Orthorhombic Y3Ni8B6 from first principles

The starting structure is that of Y3Os8B6 (Fmmm), with Os replaced by Ni.

Method
VASP relaxed the atoms and the lattice in PBE, with PBE PAW potentials (B, Ni_pv, Y_sv), a 520 eV cutoff, Gaussian smearing of 0.1 eV and 6×6×6 k-points along the computed cell's own vectors. The spins are collinear and spin–orbit coupling is left out, so no moment has an orbital part. An atom's moment is the part within a sphere round it, so the atoms' moments needn't add up to the cell's.

Computing times, on virtual CPUs of a shared server
Method | k-points | Work | Runs | Total CPU time
PBE (VASP) | 6×6×6 | 1 cell of 17 atoms, relaxed | 5 | 4.4 h
A total includes any relaxation, mostly from another method's geometry, and further runs for band edges, spin states, other properties or references, whose cells and meshes can differ.

The PBE formation energy is against the pure elements, each relaxed by the same method, and has no fitted corrections. In a test on known compounds, such values lay typically 0.05 eV per atom from measured enthalpies, and over 0.18 in one case of ten. It doesn't show whether the crystal is stable against other compounds.

Structure
The crystal is orthorhombic, Fmmm (No. 69), with a = 5.018 Å, b = 8.653 Å, c = 17.512 Å. These and the sites are of the conventional cell, and the computed one has 17 atoms.

Element | Site | Position | Spin moment in PBE (μB)
B | 16m | 0, 0.1149, 0.3245 | 0.00
B | 8h | 0, 0.3159, 0 | 0.00
Ni | 8i | 0, 0, 0.4277 | 0.00
Ni | 16j | 1/4, 1/4, 0.0963 | 0.00
Ni | 8f | 1/4, 1/4, 1/4 | 0.00
Y | 4a | 0, 0, 0 | 0.00
Y | 8i | 0, 0, 0.1809 | 0.00

Results
Property | Method and value
Net spin moment of the 17-atom cell | PBE gives 0.00 μB
Formation energy | PBE gives −0.462 eV/atom
Volume | PBE gives 11.18 Å³ per atom

In PBE the state given has no atom with a moment of 0.1 μB or more, and no gap or one of under 0.1 eV. Its spins started with sizes of 1.5 μB on Ni. The crystal was first relaxed from a start with parallel spins, and two other patterns of signs were then tried at that geometry. Both ended with much the same moments as the first. An order that wasn't tried may lie lower. The relaxation kept the symmetry of the atoms and their starting spins. Any distortions of under 0.02 Å were then averaged out.